Relaxed structures: Co7Ge4

In Co7Ge4, one Co atom in 21 (site 1 of 4) was replaced by Cu or Pt. All runs used one cell of 33 atoms, in which the atoms and the lattice relaxed.

Cu substituting for Co (site 1 of 4) in Co7Ge4 (P-6m2), 1 in 21, spin-polarized, relaxed in PBEsol:
{"group": "P-62m", "cell": {"a": 6.795, "c": 9.76}, "sites": [["Co", "2c", "1/3", "2/3", 0], ["Co", "6i", 0, 0.3293, 0.1278], ["Co", "6i", 0, 0.3341, 0.3806], ["Co", "6i", 0, 0.6666, 0.2579], ["Cu", "1a", 0, 0, 0], ["Ge", "2e", 0, 0, 0.2644], ["Ge", "3f", 0, 0.6609, 0], ["Ge", "3g", 0, 0.6654, 0.5], ["Ge", "4h", "1/3", "2/3", 0.2512]]}

Pt substituting for Co (site 1 of 4) in Co7Ge4 (P-6m2), 1 in 21, spin-polarized, relaxed in PBEsol:
{"group": "P-62m", "cell": {"a": 6.839, "c": 9.785}, "sites": [["Co", "2c", "1/3", "2/3", 0], ["Co", "6i", 0, 0.333, 0.2595], ["Co", "6i", 0, 0.6609, 0.1303], ["Co", "6i", 0, 0.6663, 0.3812], ["Ge", "2e", 0, 0, 0.2677], ["Ge", "3f", 0, 0.3494, 0], ["Ge", "3g", 0, 0.3357, 0.5], ["Ge", "4h", "1/3", "2/3", 0.2516], ["Pt", "1a", 0, 0, 0]]}
